Relaxed structures: GaIn3As4

Shear strain was applied to GaIn3As4 between [1-100] and [0001]. The strain is the decrease of the right angle between them, in hundredths of a radian. Only the atoms relaxed in the strained cells.

GaIn3As4 (P-3m1), relaxed in r2SCAN:
{"group": "P-3m1", "cell": {"a": 3.915, "c": 13.395}, "sites": [["As", "2d", "1/3", "2/3", 0.3716], ["As", "2d", "1/3", "2/3", 0.888], ["Ga", "1a", 0, 0, 0], ["In", "1b", 0, 0, 0.5], ["In", "2c", 0, 0, 0.2435]]}

GaIn3As4 (P-3m1), relaxed in r2SCAN+D3(BJ):
{"group": "P-3m1", "cell": {"a": 3.888, "c": 13.333}, "sites": [["As", "2d", "1/3", "2/3", 0.3715], ["As", "2d", "1/3", "2/3", 0.8881], ["Ga", "1a", 0, 0, 0], ["In", "1b", 0, 0, 0.5], ["In", "2c", 0, 0, 0.2433]]}

GaIn3As4 (P-3m1), +1.5% shear strain between [1-100] and [0001], relaxed in r2SCAN:
{"group": "C2/m", "cell": {"a": 6.78, "b": 3.914, "c": 13.398, "beta": 90.86}, "sites": [["As", "4i", 0.1657, 0.5, 0.3715], ["As", "4i", 0.168, 0.5, 0.888], ["Ga", "2a", 0, 0, 0], ["In", "2c", 0, 0, 0.5], ["In", "4i", 0.0019, 0, 0.7565]]}

GaIn3As4 (P-3m1), +1.5% shear strain between [1-100] and [0001], relaxed in PBEsol:
{"group": "C2/m", "cell": {"a": 6.722, "b": 3.881, "c": 13.393, "beta": 90.86}, "sites": [["As", "4i", 0.1659, 0.5, 0.3715], ["As", "4i", 0.1674, 0.5, 0.8888], ["Ga", "2a", 0, 0, 0], ["In", "2c", 0, 0, 0.5], ["In", "4i", 0.0015, 0, 0.7569]]}

GaIn3As4 (P-3m1), +1.5% shear strain between [1-100] and [0001], relaxed in HSE06:
{"group": "C2/m", "cell": {"a": 6.786, "b": 3.918, "c": 13.316, "beta": 90.86}, "sites": [["As", "4i", 0.1658, 0.5, 0.3714], ["As", "4i", 0.1678, 0.5, 0.8883], ["Ga", "2a", 0, 0, 0], ["In", "2c", 0, 0, 0.5], ["In", "4i", 0.0019, 0, 0.7566]]}

GaIn3As4 (P-3m1), +3% shear strain between [1-100] and [0001], relaxed in r2SCAN:
{"group": "C2/m", "cell": {"a": 6.781, "b": 3.914, "c": 13.4, "beta": 91.72}, "sites": [["As", "4i", 0.1647, 0.5, 0.3715], ["As", "4i", 0.1693, 0.5, 0.8881], ["Ga", "2a", 0, 0, 0], ["In", "2c", 0, 0, 0.5], ["In", "4i", 0.0043, 0, 0.7564]]}

GaIn3As4 (P-3m1), +3% shear strain between [1-100] and [0001], relaxed in PBEsol:
{"group": "C2/m", "cell": {"a": 6.723, "b": 3.881, "c": 13.394, "beta": 91.72}, "sites": [["As", "4i", 0.1648, 0.5, 0.3715], ["As", "4i", 0.1681, 0.5, 0.8889], ["Ga", "2a", 0, 0, 0], ["In", "2c", 0, 0, 0.5], ["In", "4i", 0.0032, 0, 0.7568]]}

GaIn3As4 (P-3m1), +3% shear strain between [1-100] and [0001], relaxed in HSE06:
{"group": "C2/m", "cell": {"a": 6.787, "b": 3.918, "c": 13.317, "beta": 91.72}, "sites": [["As", "4i", 0.1642, 0.5, 0.3714], ["As", "4i", 0.1689, 0.5, 0.8883], ["Ga", "2a", 0, 0, 0], ["In", "2c", 0, 0, 0.5], ["In", "4i", 0.0047, 0, 0.7565]]}

GaIn3As4 (P-3m1), +4.5% shear strain between [1-100] and [0001], relaxed in r2SCAN:
{"group": "C2/m", "cell": {"a": 6.782, "b": 3.914, "c": 13.402, "beta": 92.58}, "sites": [["As", "4i", 0.1634, 0.5, 0.3715], ["As", "4i", 0.1706, 0.5, 0.8882], ["Ga", "2a", 0, 0, 0], ["In", "2c", 0, 0, 0.5], ["In", "4i", 0.0073, 0, 0.7563]]}

GaIn3As4 (P-3m1), +4.5% shear strain between [1-100] and [0001], relaxed in PBEsol:
{"group": "C2/m", "cell": {"a": 6.723, "b": 3.881, "c": 13.396, "beta": 92.58}, "sites": [["As", "4i", 0.1635, 0.5, 0.3715], ["As", "4i", 0.1687, 0.5, 0.889], ["Ga", "2a", 0, 0, 0], ["In", "2c", 0, 0, 0.5], ["In", "4i", 0.0055, 0, 0.7568]]}

GaIn3As4 (P-3m1), +4.5% shear strain between [1-100] and [0001], relaxed in r2SCAN+D3(BJ):
{"group": "C2/m", "cell": {"a": 6.736, "b": 3.888, "c": 13.336, "beta": 92.58}, "sites": [["As", "4i", 0.1636, 0.5, 0.3715], ["As", "4i", 0.1702, 0.5, 0.8883], ["Ga", "2a", 0, 0, 0], ["In", "2c", 0, 0, 0.5], ["In", "4i", 0.0066, 0, 0.7565]]}

GaIn3As4 (P-3m1), +4.5% shear strain between [1-100] and [0001], relaxed in HSE06:
{"group": "C2/m", "cell": {"a": 6.788, "b": 3.918, "c": 13.319, "beta": 92.58}, "sites": [["As", "4i", 0.1622, 0.5, 0.3715], ["As", "4i", 0.1703, 0.5, 0.8884], ["Ga", "2a", 0, 0, 0], ["In", "2c", 0, 0, 0.5], ["In", "4i", 0.0085, 0, 0.7562]]}
